Relaxed structures: Cs2Li3GaO4

One point defect at a time was put into Cs2Li3GaO4: Li vacancy (site 1 of 2); Ga-on-Li antisite (site 1 of 2). The perfect cell has 40 atoms. Its lattice was held, and the atoms relaxed.

Cs2Li3GaO4 (Ibam), relaxed in r2SCAN:
{"group": "Ibam", "cell": {"a": 5.021, "b": 9.987, "c": 11.855}, "sites": [["Cs", "8j", 0.2392, 0.1275, 0], ["Ga", "4b", 0, 0.5, 0.25], ["Li", "4a", 0, 0, 0.25], ["Li", "8g", 0, 0.2404, 0.25], ["O", "16k", 0.2329, 0.3823, 0.1765]]}

Cs2Li3GaO4 (Ibam), relaxed in PBEsol:
{"group": "Ibam", "cell": {"a": 5.0, "b": 9.948, "c": 11.702}, "sites": [["Cs", "8j", 0.2386, 0.1276, 0], ["Ga", "4b", 0, 0.5, 0.25], ["Li", "4a", 0, 0, 0.25], ["Li", "8g", 0, 0.2404, 0.25], ["O", "16k", 0.2338, 0.3817, 0.1748]]}

Cs2Li3GaO4 (Ibam), relaxed in r2SCAN+D4:
{"group": "Ibam", "cell": {"a": 5.008, "b": 9.958, "c": 11.808}, "sites": [["Cs", "8j", 0.2391, 0.1276, 0], ["Ga", "4b", 0, 0.5, 0.25], ["Li", "4a", 0, 0, 0.25], ["Li", "8g", 0, 0.2403, 0.25], ["O", "16k", 0.2333, 0.3821, 0.1762]]}

A neutral Li vacancy (site 1 of 2) in Cs2Li3GaO4 (Ibam), 40-atom cell, spin-polarized, relaxed in r2SCAN:
{"group": "C2", "cell": {"a": 11.179, "b": 11.855, "c": 10.043, "beta": 116.69}, "sites": [["Cs", "4c", 0.1265, 0.5033, 0.1814], ["Cs", "4c", 0.127, 0.9966, 0.9454], ["Cs", "4c", 0.1277, 0, 0.4445], ["Cs", "4c", 0.1279, 0.5002, 0.6832], ["Ga", "4c", 0, 0.7501, 0.2431], ["Ga", "4c", 0.0063, 0.2499, 0.7535], ["Li", "2a", 0, 0.2502, 0], ["Li", "2b", 0, 0.2496, 0.5], ["Li", "2b", 0, 0.7501, 0.5], ["Li", "4c", 0.2194, 0.7497, 0.1097], ["Li", "4c", 0.2374, 0.2521, 0.6159], ["Li", "4c", 0.2376, 0.2477, 0.1212], ["Li", "4c", 0.2439, 0.7504, 0.6223], ["O", "4c", 0.1137, 0.3229, 0.4216], ["O", "4c", 0.1139, 0.1769, 0.1917], ["O", "4c", 0.1181, 0.8219, 0.6946], ["O", "4c", 0.1184, 0.6786, 0.4237], ["O", "4c", 0.1219, 0.1761, 0.6938], ["O", "4c", 0.1221, 0.3237, 0.9286], ["O", "4c", 0.124, 0.668, 0.9158], ["O", "4c", 0.1251, 0.8318, 0.2096]]}

A neutral Li vacancy (site 1 of 2) in Cs2Li3GaO4 (Ibam), 40-atom cell, spin-polarized, relaxed in PBEsol:
{"group": "C2", "cell": {"a": 11.134, "b": 11.702, "c": 10.001, "beta": 116.69}, "sites": [["Cs", "4c", 0.1266, 0.5031, 0.1812], ["Cs", "4c", 0.127, 0.9967, 0.9458], ["Cs", "4c", 0.1275, 0.9993, 0.4443], ["Cs", "4c", 0.1278, 0.5008, 0.6831], ["Ga", "4c", 0, 0.7501, 0.7576], ["Ga", "4c", 0.0068, 0.2499, 0.7537], ["Li", "2a", 0, 0.2507, 0], ["Li", "2b", 0, 0.2492, 0.5], ["Li", "2b", 0, 0.7499, 0.5], ["Li", "4c", 0.2182, 0.7498, 0.1089], ["Li", "4c", 0.2383, 0.2477, 0.1216], ["Li", "4c", 0.2384, 0.2523, 0.6168], ["Li", "4c", 0.2434, 0.7503, 0.6219], ["O", "4c", 0.1141, 0.3244, 0.4222], ["O", "4c", 0.1143, 0.1756, 0.1916], ["O", "4c", 0.1185, 0.8236, 0.6944], ["O", "4c", 0.1188, 0.6768, 0.4242], ["O", "4c", 0.1229, 0.3254, 0.9295], ["O", "4c", 0.1229, 0.1745, 0.6939], ["O", "4c", 0.1247, 0.6655, 0.9164], ["O", "4c", 0.1248, 0.8343, 0.2083]]}

A neutral Li vacancy (site 1 of 2) in Cs2Li3GaO4 (Ibam), 40-atom cell, spin-polarized, relaxed in r2SCAN+D4:
{"group": "C2", "cell": {"a": 11.147, "b": 11.808, "c": 10.015, "beta": 116.7}, "sites": [["Cs", "4c", 0.1266, 0.5032, 0.1812], ["Cs", "4c", 0.1269, 0.9966, 0.9454], ["Cs", "4c", 0.1278, 0.0001, 0.4447], ["Cs", "4c", 0.1279, 0.5002, 0.6832], ["Ga", "4c", 0.0001, 0.7501, 0.7573], ["Ga", "4c", 0.0063, 0.2499, 0.7535], ["Li", "2a", 0, 0.2502, 0], ["Li", "2b", 0, 0.2497, 0.5], ["Li", "2b", 0, 0.7502, 0.5], ["Li", "4c", 0.2192, 0.7497, 0.1097], ["Li", "4c", 0.2374, 0.2523, 0.6159], ["Li", "4c", 0.2376, 0.2476, 0.1212], ["Li", "4c", 0.2437, 0.7505, 0.6223], ["O", "4c", 0.1139, 0.3233, 0.4219], ["O", "4c", 0.1141, 0.1765, 0.1917], ["O", "4c", 0.1183, 0.8222, 0.6946], ["O", "4c", 0.1185, 0.6784, 0.4239], ["O", "4c", 0.1221, 0.1758, 0.6936], ["O", "4c", 0.1223, 0.324, 0.9289], ["O", "4c", 0.1241, 0.6676, 0.9163], ["O", "4c", 0.1252, 0.8322, 0.2093]]}

A neutral Ga-on-Li antisite (site 1 of 2) in Cs2Li3GaO4 (Ibam), 40-atom cell, relaxed in r2SCAN:
40
Lattice="-2.5107 4.9937 -5.9277 2.5107 -4.9937 -5.9277 -10.0427 0 0" pbc="T T T"
O -1.452 -1.148 -9.788
O -8.718 1.172 -9.76
O -6.425 -1.235 -9.746
O -3.7 1.213 -9.701
Li -0.051 -0.008 -8.952
Li -0.244 -2.341 -8.904
Ga -7.57 -0.021 -8.895
Li -5.065 -0.039 -8.885
Ga -2.567 -0.005 -8.858
Li -4.99 2.437 -8.915
Li -5.114 -2.492 -8.837
Li -9.966 2.312 -8.796
O -8.799 -1.181 -8.073
O -6.367 1.138 -8.051
O -3.74 -1.199 -8.012
O -1.348 1.142 -8.012
Cs -8.745 1.335 -6.051
Cs -1.225 -1.122 -5.953
Cs -3.993 1.262 -6.011
Cs 1.231 -3.67 -5.881
Cs -6.237 -1.37 -5.941
Cs -11.449 3.671 -5.905
Cs -6.316 3.792 -5.918
Cs -3.624 -3.674 -5.788
O -1.941 1.462 -4.197
O -3.618 -1.192 -3.801
O -6.289 1.099 -3.795
O -8.552 -1.241 -3.602
Li -10.46 2.525 -3.342
Ga -2.512 0.132 -3.063
Li -4.938 -2.445 -2.979
Ga -9.786 0.244 -3.007
Li 0.052 -2.439 -2.926
Li -4.885 -0.049 -2.913
Li -5.105 2.378 -2.939
Ga -7.246 -0.109 -2.791
O -1.205 -0.994 -2.208
O -6.123 -1.313 -2.009
O -3.679 1.16 -1.987
O -8.323 0.924 -1.674

A neutral Ga-on-Li antisite (site 1 of 2) in Cs2Li3GaO4 (Ibam), 40-atom cell, relaxed in PBEsol:
40
Lattice="-2.5002 4.9739 -5.8508 2.5002 -4.9739 -5.8508 -10.0009 0 0" pbc="T T T"
O -1.436 -1.153 -9.68
O -8.68 1.174 -9.651
O -6.389 -1.236 -9.634
O -3.689 1.206 -9.598
Li -0.231 -2.332 -8.781
Ga -7.533 -0.017 -8.776
Li -5.039 -0.039 -8.767
Li -0.046 -0.008 -8.835
Li -4.973 2.423 -8.796
Li -5.084 -2.479 -8.726
Ga -2.552 -0.007 -8.744
Li -9.926 2.306 -8.685
O -8.759 -1.179 -7.942
O -3.724 -1.201 -7.886
O -6.333 1.142 -7.922
O -1.334 1.141 -7.889
Cs -8.714 1.329 -5.971
Cs -6.202 -1.359 -5.861
Cs -1.223 -1.125 -5.878
Cs -3.974 1.266 -5.928
Cs 1.229 -3.649 -5.81
Cs -11.402 3.66 -5.832
Cs -6.297 3.779 -5.838
Cs -3.61 -3.658 -5.718
O -1.9 1.456 -4.151
O -3.614 -1.191 -3.774
O -6.264 1.104 -3.77
O -8.518 -1.251 -3.599
Li -10.392 2.52 -3.28
Ga -2.503 0.124 -3.017
Ga -9.775 0.225 -2.978
Li -4.921 -2.43 -2.939
Li 0.051 -2.434 -2.893
Li -4.876 -0.045 -2.878
Li -5.079 2.367 -2.899
Ga -7.235 -0.101 -2.765
O -1.221 -1.025 -2.141
O -6.109 -1.304 -1.962
O -3.671 1.161 -1.946
O -8.306 0.95 -1.648

A neutral Ga-on-Li antisite (site 1 of 2) in Cs2Li3GaO4 (Ibam), 40-atom cell, relaxed in r2SCAN+D4:
40
Lattice="-2.5038 4.9792 -5.9042 2.5038 -4.9792 -5.9042 -10.0153 0 0" pbc="T T T"
O -1.446 -1.147 -9.752
O -6.405 -1.232 -9.713
O -8.696 1.17 -9.726
O -3.691 1.212 -9.666
Li -0.243 -2.333 -8.867
Ga -7.549 -0.02 -8.86
Li -5.051 -0.039 -8.85
Li -0.051 -0.008 -8.916
Li -4.977 2.427 -8.879
Li -5.099 -2.483 -8.806
Ga -2.56 -0.004 -8.822
Li -9.939 2.307 -8.762
O -8.776 -1.179 -8.037
O -3.732 -1.197 -7.977
O -6.348 1.137 -8.016
O -1.342 1.141 -7.976
Cs -8.721 1.328 -6.025
Cs -3.983 1.258 -5.988
Cs 1.228 -3.66 -5.855
Cs -6.219 -1.368 -5.92
Cs -1.22 -1.121 -5.927
Cs -11.416 3.659 -5.883
Cs -6.3 3.778 -5.894
Cs -3.612 -3.664 -5.764
O -1.933 1.46 -4.181
O -3.609 -1.19 -3.789
O -6.271 1.099 -3.787
O -8.53 -1.239 -3.596
Li -10.432 2.517 -3.328
Li -4.925 -2.437 -2.968
Ga -2.505 0.131 -3.047
Ga -9.762 0.244 -2.993
Li 0.053 -2.43 -2.914
Li -4.873 -0.048 -2.902
Li -5.091 2.372 -2.927
Ga -7.228 -0.107 -2.784
O -1.203 -0.996 -2.189
O -6.107 -1.309 -1.998
O -3.672 1.158 -1.974
O -8.302 0.926 -1.666
